Relaxed structures: SrFeO2

Biaxial strain was applied to SrFeO2 in the (001) plane. Positive strain is tensile. The atoms and the rest of the lattice relaxed, so that the only stress is the imposed one.

SrFeO2 (P4/mmm), spin-polarized, relaxed in PBEsol (Quantum ESPRESSO):
{"group": "P4/mmm", "cell": {"a": 3.838, "c": 3.474}, "sites": [["Fe", "1a", 0, 0, 0], ["O", "2f", 0, 0.5, 0], ["Sr", "1d", 0.5, 0.5, 0.5]]}

SrFeO2 (P4/mmm), spin-polarized, relaxed in WC (SIESTA):
{"group": "P4/mmm", "cell": {"a": 3.871, "c": 3.466}, "sites": [["Fe", "1a", 0, 0, 0], ["O", "2f", 0, 0.5, 0], ["Sr", "1d", 0.5, 0.5, 0.5]]}

SrFeO2 (P4/mmm), +0.8% biaxial strain in the (001) plane, spin-polarized, relaxed in PBEsol (Quantum ESPRESSO):
{"group": "P4/mmm", "cell": {"a": 3.868, "c": 3.452}, "sites": [["Fe", "1a", 0, 0, 0], ["O", "2f", 0, 0.5, 0], ["Sr", "1d", 0.5, 0.5, 0.5]]}

SrFeO2 (P4/mmm), +0.8% biaxial strain in the (001) plane, spin-polarized, relaxed in WC (SIESTA):
{"group": "P4/mmm", "cell": {"a": 3.902, "c": 3.444}, "sites": [["Fe", "1a", 0, 0, 0], ["O", "2f", 0, 0.5, 0], ["Sr", "1d", 0.5, 0.5, 0.5]]}

SrFeO2 (P4/mmm), +1.6% biaxial strain in the (001) plane, spin-polarized, relaxed in PBEsol (Quantum ESPRESSO):
{"group": "P4/mmm", "cell": {"a": 3.899, "c": 3.43}, "sites": [["Fe", "1a", 0, 0, 0], ["O", "2f", 0, 0.5, 0], ["Sr", "1d", 0.5, 0.5, 0.5]]}

SrFeO2 (P4/mmm), +1.6% biaxial strain in the (001) plane, spin-polarized, relaxed in WC (SIESTA):
{"group": "P4/mmm", "cell": {"a": 3.933, "c": 3.422}, "sites": [["Fe", "1a", 0, 0, 0], ["O", "2f", 0, 0.5, 0], ["Sr", "1d", 0.5, 0.5, 0.5]]}

SrFeO2 (P4/mmm), +2.4% biaxial strain in the (001) plane, spin-polarized, relaxed in PBEsol (Quantum ESPRESSO):
{"group": "P4/mmm", "cell": {"a": 3.93, "c": 3.408}, "sites": [["Fe", "1a", 0, 0, 0], ["O", "2f", 0, 0.5, 0], ["Sr", "1d", 0.5, 0.5, 0.5]]}

SrFeO2 (P4/mmm), +2.4% biaxial strain in the (001) plane, spin-polarized, relaxed in WC (SIESTA):
{"group": "P4/mmm", "cell": {"a": 3.964, "c": 3.4}, "sites": [["Fe", "1a", 0, 0, 0], ["O", "2f", 0, 0.5, 0], ["Sr", "1d", 0.5, 0.5, 0.5]]}

SrFeO2 (P4/mmm), +2.4% biaxial strain in the (001) plane, other dimensions held, spin-polarized, relaxed in PBEsol (Quantum ESPRESSO):
{"group": "P4/mmm", "cell": {"a": 3.93, "c": 3.475}, "sites": [["Fe", "1a", 0, 0, 0], ["O", "2f", 0, 0.5, 0], ["Sr", "1d", 0.5, 0.5, 0.5]]}

SrFeO2 (P4/mmm), +2.4% biaxial strain in the (001) plane, other dimensions held, spin-polarized, relaxed in WC (SIESTA):
{"group": "P4/mmm", "cell": {"a": 3.964, "c": 3.465}, "sites": [["Fe", "1a", 0, 0, 0], ["O", "2f", 0, 0.5, 0], ["Sr", "1d", 0.5, 0.5, 0.5]]}
